Na4Li2Mn3O6 (C2/c)

The starting structure is that of Na2MnO2 (C2/c), with the Na on one of its sites replaced by Li.

VASP relaxed the atoms and the lattice in PBE+U, with PBE PAW potentials (Li_sv, O, Na_pv, Mn_pv), a 520 eV cutoff, Gaussian smearing of 0.05 eV, U = 3.9 eV on Mn d and 3×3×4 k-points along the computed cell's own vectors. r2SCAN was run once at that geometry, with no U, from the same starting spins. The spins are collinear and spin–orbit coupling is left out, so no moment has an orbital part. An atom's moment is the part within a sphere round it, so the atoms' moments needn't add up to the cell's. In a test, such moments on V to Ni lay typically 0.2 to 0.4 μB from measured ordered moments. In a test, a search of spin orders like the one below ended with antiparallel spins for three in four known antiferromagnets, and with parallel ones for seven in eight ferromagnets.

Computing times, on virtual CPUs of a shared Intel Xeon server
Method | k-points | Work | Runs | Total CPU time
PBE+U (VASP) | 3×3×4 | 1 cell of 30 atoms, relaxed | 6 | 4.9 h
r2SCAN (VASP) | 3×3×4 | 1 cell of 30 atoms, fixed geometry | 1 | 88 min
A total includes any relaxation, mostly from another method's geometry, and further runs for band edges, spin states, other properties or references, whose cells and meshes can differ.

The PBE+U formation energy is against the pure elements, each relaxed by the same method but with no U on Mn. It includes the fitted corrections of Wang et al. (2021) that the Materials Project uses: −0.687 eV for each O and −1.668 eV for each Mn. In a test on known compounds, such values lay typically 0.05 eV per atom from measured enthalpies, and over 0.18 in one case of ten. It doesn't show whether the crystal is stable against other compounds.

Net spin moment of the 30-atom cell: PBE+U gives 0.00 μB, r2SCAN gives 0.00 μB
Formation energy: PBE+U gives −1.809 eV/atom
Volume: PBE+U gives 12.65 Å³ per atom

In PBE+U the state given has antiparallel spins that cancel, and a gap at the computed k-points. Its spins started with sizes of 5 μB on Mn. The crystal was first relaxed from a start with parallel spins, and two other patterns of signs were then tried at that geometry. The lower lay 39 meV per atom of Mn below the first state, so it was relaxed in its turn and is the one given. The first had parallel spins, with a net moment of 30.00 μB for this cell. An order that wasn't tried may lie lower. The relaxation kept the symmetry of the atoms and their starting spins. Any distortions of under 0.02 Å were then averaged out.

The crystal is monoclinic (C2/c). Its 30-atom cell in fractional coordinates:
a, b, c = 8.445, 8.445, 5.92 Å; α, β, γ = 108.44°, 108.44°, 86.95°
Li 0.9915 0.4111 0.2835
Li 0.5889 0.0085 0.2165
Li 0.0085 0.5889 0.7165
Li 0.4111 0.9915 0.7835
O 0.9102 0.3552 0.5395
O 0.6448 0.0898 0.9605
O 0.0898 0.6448 0.4605
O 0.3552 0.9102 0.0395
O 0.7687 0.9138 0.4383
O 0.0862 0.2313 0.0617
O 0.9138 0.7687 0.9383
O 0.2313 0.0862 0.5617
O 0.5155 0.2784 0.4151
O 0.7216 0.4845 0.0849
O 0.2784 0.5155 0.9151
O 0.4845 0.7216 0.5849
Na 0.0626 0.9374 0.75
Na 0.9374 0.0626 0.25
Na 0.2103 0.7897 0.25
Na 0.7897 0.2103 0.75
Na 0.4686 0.3139 0.787
Na 0.5314 0.6861 0.213
Na 0.3139 0.4686 0.287
Na 0.6861 0.5314 0.713
Mn 0.3155 0.6845 0.75
Mn 0.1297 0.2923 0.7674
Mn 0.7077 0.8703 0.7326
Mn 0.6845 0.3155 0.25
Mn 0.8703 0.7077 0.2326
Mn 0.2923 0.1297 0.2674

Spin moments in μB, in the same order of atoms:
PBE+U: 0.00 0.00 0.00 0.00 −0.07 −0.07 0.07 0.07 0.00 0.00 0.00 0.00 0.01 0.01 −0.01 −0.01 0.00 0.00 0.00 0.00 0.00 0.00 0.00 0.00 4.49 −4.51 −4.51 −4.49 4.51 4.51
r2SCAN: 0.00 0.00 0.00 0.00 −0.12 −0.12 0.12 0.12 0.00 0.00 0.00 0.00 0.01 0.01 −0.01 −0.01 0.00 0.00 0.00 0.00 0.00 0.00 0.00 0.00 4.35 −4.38 −4.38 −4.35 4.38 4.38